Computed properties of K2Cd3Ga3 (R3m)

K2Cd3Ga3 was built from K2In3Ga3 (R3m; itself made from KIn3 by substitution) by replacing In by Cd.

How was it computed?
PBEsol: plane-wave DFT, gave the structure
PET-MAD-S 1.6: machine-learned potential, relaxed for itself

Computing times, on virtual CPUs of a shared Intel Xeon (Granite Rapids) server
Method | k-points | One run
PBEsol | 9×9×9 | 3.4 min on 2 CPUs
r2SCAN | 9×9×9 | 3.4 min on 1 CPU
PET-MAD-S 1.6 | n/a | under 1 s on 1 CPU
One run is the wall time to compute the 8-atom cell from scratch, at fixed geometry with those k-points, plus any analysis of its bands, orbitals and charges, which differs between methods.

A machine-learned potential finds that this structure, once disturbed, distorts and gains at least 8 meV per atom. The density of states is a broadened average over interpolated bands, and can be 20% or more from the value at the Fermi level itself.

What does the calculation predict?
Property | PBEsol | PET-MAD-S 1.6
Formation energy (eV/atom) | 0.127 | 0.101
Volume per atom (Å³) | 23.50 | 24.81
Density of states at E_F (states/eV per atom) | 0.38 | n/a

It has no band gap in PBEsol.

What is known of its stability?
At 0 K, PET-MAD-S 1.6 finds it unstable against strain. In PBEsol it is unstable against its elements.

Where are the atoms?
The crystal is trigonal (R3m). Its primitive cell in extended XYZ format, in Å:
8
Lattice="5.1008 0 0 -2.5504 -4.4174 0 0 2.9449 -8.3443" pbc="T T T"
K 0 0 -0.065
K 0 -2.945 -4.099
Ga 0 -2.945 -0.982
Ga 2.55 -1.472 -2.022
Ga 0 0 -6.346
Cd 0 0 -3.175
Cd 2.55 1.472 -7.251
Cd 2.55 -1.472 -5.265